Relaxed structures: InGa3P4

Biaxial strain was applied to InGa3P4 in the (0001) plane. Positive strain is tensile. Indices refer to the conventional cell of the ordered crystal (R3m). On the cubic axes of the simpler crystal in which Ga and In aren't told apart, (0001) is of the type {111}. The atoms and the rest of the lattice relaxed, so that the only stress is the imposed one.

InGa3P4 (R3m), -3% biaxial strain in the (0001) plane, relaxed in PBEsol (VASP):
{"group": "R3m", "cell": {"a": 3.801, "c": 39.145}, "sites": [["Ga", "3a", 0, 0, 0.2523], ["Ga", "3a", 0, 0, 0.7467], ["Ga", "3a", 0, 0, 0.9995], ["In", "3a", 0, 0, 0.4985], ["P", "3a", 0, 0, 0.1927], ["P", "3a", 0, 0, 0.434], ["P", "3a", 0, 0, 0.6867], ["P", "3a", 0, 0, 0.9395]]}

InGa3P4 (R3m), -1.5% biaxial strain in the (0001) plane, relaxed in PBEsol (VASP):
{"group": "R3m", "cell": {"a": 3.86, "c": 38.841}, "sites": [["Ga", "3a", 0, 0, 0.0003], ["Ga", "3a", 0, 0, 0.2529], ["Ga", "3a", 0, 0, 0.7475], ["In", "3a", 0, 0, 0.501], ["P", "3a", 0, 0, 0.0609], ["P", "3a", 0, 0, 0.3135], ["P", "3a", 0, 0, 0.5662], ["P", "3a", 0, 0, 0.8077]]}

InGa3P4 (R3m), +1.5% biaxial strain in the (0001) plane, relaxed in PBEsol (VASP):
{"group": "R3m", "cell": {"a": 3.978, "c": 38.276}, "sites": [["Ga", "3a", 0, 0, 0.0002], ["Ga", "3a", 0, 0, 0.2528], ["Ga", "3a", 0, 0, 0.7476], ["In", "3a", 0, 0, 0.4998], ["P", "3a", 0, 0, 0.1915], ["P", "3a", 0, 0, 0.4335], ["P", "3a", 0, 0, 0.686], ["P", "3a", 0, 0, 0.9386]]}

InGa3P4 (R3m), +3% biaxial strain in the (0001) plane, relaxed in PBEsol (VASP):
{"group": "R3m", "cell": {"a": 4.036, "c": 38.015}, "sites": [["Ga", "3a", 0, 0, 0.0004], ["Ga", "3a", 0, 0, 0.2529], ["Ga", "3a", 0, 0, 0.7479], ["In", "3a", 0, 0, 0.5003], ["P", "3a", 0, 0, 0.1911], ["P", "3a", 0, 0, 0.4334], ["P", "3a", 0, 0, 0.6858], ["P", "3a", 0, 0, 0.9383]]}

InGa3P4 (R3m), +3% biaxial strain in the (0001) plane, other dimensions held, relaxed in PBEsol (VASP):
{"group": "R3m", "cell": {"a": 4.036, "c": 38.551}, "sites": [["Ga", "3a", 0, 0, 0.0002], ["Ga", "3a", 0, 0, 0.2527], ["Ga", "3a", 0, 0, 0.7477], ["In", "3a", 0, 0, 0.5001], ["P", "3a", 0, 0, 0.1913], ["P", "3a", 0, 0, 0.4336], ["P", "3a", 0, 0, 0.686], ["P", "3a", 0, 0, 0.9385]]}
